Trigonal BaMgAu2Ga2 from first principles

BaMgAu2Ga2 was built from BaMgAu2Al2 (P-3m1) by replacing Al by Ga.

Structure relaxed by r2SCAN in our DFT code. Relaxed separately: PBEsol (our DFT code).

Computing times, on virtual CPUs of a shared AMD EPYC server
Method | k-points | One run
r2SCAN (our DFT code) | 9×9×5 | 46 s on 1 CPU
PBEsol (our DFT code) | 9×9×5 | 24 s on 1 CPU
MGGAC (VASP) | 9×9×5 | not given
r2SCAN+D3(BJ) (GPAW) | 9×9×5 | not given
HSE06 (our DFT code) | 7×7×4 | 48 s on 4 CPUs
One run is the wall time to compute the 6-atom cell from scratch, at fixed geometry with those k-points, plus any analysis of its bands, orbitals and charges, which differs between methods.

The plasma energy is the unscreened one, from the bands' slopes on the Fermi surface, which was sampled on a fine grid of its own, and not on the k-mesh. It is not the plasmon's energy, which is shifted by transitions between bands. Among metals that have been measured, Drude fits to optical data mostly come within 10% of such values for simple and noble metals. They are up to about 40% lower for transition metals and their compounds, and lower still for strongly correlated ones. The mean over directions is a root mean square, and can be far from the value in any one direction: here the values in the basal plane and along c differ by a factor of up to 6.4. In so anisotropic a metal, the value for the direction that conducts least is rough, and can be off twofold or more. Spin-orbit coupling can matter with Au: in tests on metals with 5d elements, it lowered the plasma energy by 5% typically and 17% at most. The resistivity is only the part that phonons cause in a perfect, ordered crystal, by the Boltzmann equation with harmonic phonons and no thermal expansion. In tests, half of 74 compounds measured 1.1 to 2 times r2SCAN's value, or 1.2 to 2.1 times PBEsol's, in part from their defects. A quarter measured more, carbides often several times as much, and a few about a third less than was computed. Spin-orbit coupling is left out, and can matter with Au: in tests with Ta, W, Re, Ir and Pt, leaving it out put the resistivity 4 to 36% low. The mean over directions is the inverse of the mean conductivity, and is near a polycrystal's value.

The crystal is trigonal (P-3m1). Its primitive cell in POSCAR format:
BaMgAu2Ga2
1.0
4.4975 0 0
-2.2487 3.8949 0
0 0 7.8412
Mg Ga Ba Au
1 2 1 2
Direct
0 0 0.5
0.3333 0.6667 0.6897
0.6667 0.3333 0.3103
0 0 0
0.3333 0.6667 0.3283
0.6667 0.3333 0.6717

Property | Method and value
Formation energy (eV/atom) | r2SCAN gives −0.636, PBEsol gives −0.600
Volume per atom (Å³) | r2SCAN gives 22.89, PBEsol gives 22.31
Resistivity from phonons at 300 K (mean over directions), in μΩ cm | r2SCAN gives 20.3, PBEsol gives 24.7
Drude plasma energy (mean over directions), in eV | r2SCAN gives 5.02, PBEsol gives 4.91

It has no band gap in r2SCAN. It has none in HSE06 either.

At 0 K, r2SCAN finds no imaginary vibration in a supercell of 108 atoms.